Relaxed structures: Mo2Ru7Co

In Mo2Ru7Co, every Mo atom was replaced by Nb, Ta or W. Each began in the structure of Mo2Ru7Co, and the atoms and the lattice relaxed within its symmetry.

Mo2Ru7Co (P3m1), spin-polarized, relaxed in PBEsol:
{"group": "P3m1", "cell": {"a": 2.697, "c": 21.323}, "sites": [["Co", "1b", "1/3", "2/3", 0.6523], ["Mo", "1b", "1/3", "2/3", 0.0486], ["Mo", "1c", "2/3", "1/3", 0.5559], ["Ru", "1b", "1/3", "2/3", 0.253], ["Ru", "1b", "1/3", "2/3", 0.4517], ["Ru", "1b", "1/3", "2/3", 0.844], ["Ru", "1c", "2/3", "1/3", 0.1528], ["Ru", "1c", "2/3", "1/3", 0.3516], ["Ru", "1c", "2/3", "1/3", 0.746], ["Ru", "1c", "2/3", "1/3", 0.9441]]}

Mo2Ru7Co (P3m1), spin-polarized, relaxed in HSEsol (doubtful):
{"group": "P3m1", "cell": {"a": 2.68, "c": 21.398}, "sites": [["Co", "1b", "1/3", "2/3", 0.6506], ["Mo", "1b", "1/3", "2/3", 0.0507], ["Mo", "1c", "2/3", "1/3", 0.5499], ["Ru", "1b", "1/3", "2/3", 0.2523], ["Ru", "1b", "1/3", "2/3", 0.4487], ["Ru", "1b", "1/3", "2/3", 0.8478], ["Ru", "1c", "2/3", "1/3", 0.1531], ["Ru", "1c", "2/3", "1/3", 0.3487], ["Ru", "1c", "2/3", "1/3", 0.7528], ["Ru", "1c", "2/3", "1/3", 0.9455]]}

Mo2Ru7Co (P3m1), spin-polarized, relaxed in HSE06 (doubtful):
{"group": "P3m1", "cell": {"a": 2.699, "c": 21.56}, "sites": [["Co", "1b", "1/3", "2/3", 0.6505], ["Mo", "1b", "1/3", "2/3", 0.0509], ["Mo", "1c", "2/3", "1/3", 0.5487], ["Ru", "1b", "1/3", "2/3", 0.252], ["Ru", "1b", "1/3", "2/3", 0.4485], ["Ru", "1b", "1/3", "2/3", 0.8485], ["Ru", "1c", "2/3", "1/3", 0.153], ["Ru", "1c", "2/3", "1/3", 0.3481], ["Ru", "1c", "2/3", "1/3", 0.7537], ["Ru", "1c", "2/3", "1/3", 0.946]]}

Nb2Ru7Co (P3m1), spin-polarized, relaxed in PBEsol:
{"group": "P3m1", "cell": {"a": 2.716, "c": 21.682}, "sites": [["Co", "1b", "1/3", "2/3", 0.6561], ["Nb", "1b", "1/3", "2/3", 0.0489], ["Nb", "1c", "2/3", "1/3", 0.5558], ["Ru", "1b", "1/3", "2/3", 0.2542], ["Ru", "1b", "1/3", "2/3", 0.447], ["Ru", "1b", "1/3", "2/3", 0.843], ["Ru", "1c", "2/3", "1/3", 0.1572], ["Ru", "1c", "2/3", "1/3", 0.3505], ["Ru", "1c", "2/3", "1/3", 0.7474], ["Ru", "1c", "2/3", "1/3", 0.9399]]}

Nb2Ru7Co (P3m1), spin-polarized, relaxed in HSEsol (doubtful):
{"group": "P3m1", "cell": {"a": 2.7, "c": 21.79}, "sites": [["Co", "1b", "1/3", "2/3", 0.6532], ["Nb", "1b", "1/3", "2/3", 0.0511], ["Nb", "1c", "2/3", "1/3", 0.5503], ["Ru", "1b", "1/3", "2/3", 0.2545], ["Ru", "1b", "1/3", "2/3", 0.4444], ["Ru", "1b", "1/3", "2/3", 0.846], ["Ru", "1c", "2/3", "1/3", 0.1585], ["Ru", "1c", "2/3", "1/3", 0.3482], ["Ru", "1c", "2/3", "1/3", 0.7531], ["Ru", "1c", "2/3", "1/3", 0.9408]]}

Nb2Ru7Co (P3m1), spin-polarized, relaxed in HSE06 (doubtful):
{"group": "P3m1", "cell": {"a": 2.722, "c": 21.949}, "sites": [["Co", "1b", "1/3", "2/3", 0.6535], ["Nb", "1b", "1/3", "2/3", 0.0513], ["Nb", "1c", "2/3", "1/3", 0.5494], ["Ru", "1b", "1/3", "2/3", 0.2543], ["Ru", "1b", "1/3", "2/3", 0.4439], ["Ru", "1b", "1/3", "2/3", 0.8465], ["Ru", "1c", "2/3", "1/3", 0.1586], ["Ru", "1c", "2/3", "1/3", 0.3477], ["Ru", "1c", "2/3", "1/3", 0.7537], ["Ru", "1c", "2/3", "1/3", 0.9411]]}

Ta2Ru7Co (P3m1), spin-polarized, relaxed in PBEsol:
{"group": "P3m1", "cell": {"a": 2.726, "c": 21.616}, "sites": [["Co", "1b", "1/3", "2/3", 0.6558], ["Ru", "1b", "1/3", "2/3", 0.2541], ["Ru", "1b", "1/3", "2/3", 0.4472], ["Ru", "1b", "1/3", "2/3", 0.8432], ["Ru", "1c", "2/3", "1/3", 0.1571], ["Ru", "1c", "2/3", "1/3", 0.3506], ["Ru", "1c", "2/3", "1/3", 0.7474], ["Ru", "1c", "2/3", "1/3", 0.94], ["Ta", "1b", "1/3", "2/3", 0.0489], ["Ta", "1c", "2/3", "1/3", 0.5558]]}

Ta2Ru7Co (P3m1), spin-polarized, relaxed in HSEsol (doubtful):
{"group": "P3m1", "cell": {"a": 2.712, "c": 21.706}, "sites": [["Co", "1b", "1/3", "2/3", 0.6526], ["Ru", "1b", "1/3", "2/3", 0.2542], ["Ru", "1b", "1/3", "2/3", 0.4446], ["Ru", "1b", "1/3", "2/3", 0.8463], ["Ru", "1c", "2/3", "1/3", 0.1583], ["Ru", "1c", "2/3", "1/3", 0.3483], ["Ru", "1c", "2/3", "1/3", 0.7531], ["Ru", "1c", "2/3", "1/3", 0.9411], ["Ta", "1b", "1/3", "2/3", 0.051], ["Ta", "1c", "2/3", "1/3", 0.5504]]}

Ta2Ru7Co (P3m1), spin-polarized, relaxed in HSE06 (doubtful):
{"group": "P3m1", "cell": {"a": 2.733, "c": 21.863}, "sites": [["Co", "1b", "1/3", "2/3", 0.6525], ["Ru", "1b", "1/3", "2/3", 0.254], ["Ru", "1b", "1/3", "2/3", 0.4441], ["Ru", "1b", "1/3", "2/3", 0.847], ["Ru", "1c", "2/3", "1/3", 0.1583], ["Ru", "1c", "2/3", "1/3", 0.3479], ["Ru", "1c", "2/3", "1/3", 0.754], ["Ru", "1c", "2/3", "1/3", 0.9415], ["Ta", "1b", "1/3", "2/3", 0.0513], ["Ta", "1c", "2/3", "1/3", 0.5495]]}

W2Ru7Co (P3m1), spin-polarized, relaxed in HSEsol:
{"group": "P3m1", "cell": {"a": 2.69, "c": 21.421}, "sites": [["Co", "1b", "1/3", "2/3", 0.651], ["Ru", "1b", "1/3", "2/3", 0.2525], ["Ru", "1b", "1/3", "2/3", 0.4479], ["Ru", "1b", "1/3", "2/3", 0.8476], ["Ru", "1c", "2/3", "1/3", 0.1537], ["Ru", "1c", "2/3", "1/3", 0.3486], ["Ru", "1c", "2/3", "1/3", 0.7529], ["Ru", "1c", "2/3", "1/3", 0.9451], ["W", "1b", "1/3", "2/3", 0.0505], ["W", "1c", "2/3", "1/3", 0.5503]]}

W2Ru7Co (P3m1), spin-polarized, relaxed in HSE06:
{"group": "P3m1", "cell": {"a": 2.708, "c": 21.59}, "sites": [["Co", "1b", "1/3", "2/3", 0.6507], ["Ru", "1b", "1/3", "2/3", 0.2523], ["Ru", "1b", "1/3", "2/3", 0.4476], ["Ru", "1b", "1/3", "2/3", 0.8482], ["Ru", "1c", "2/3", "1/3", 0.1536], ["Ru", "1c", "2/3", "1/3", 0.3482], ["Ru", "1c", "2/3", "1/3", 0.7538], ["Ru", "1c", "2/3", "1/3", 0.9455], ["W", "1b", "1/3", "2/3", 0.0507], ["W", "1c", "2/3", "1/3", 0.5493]]}
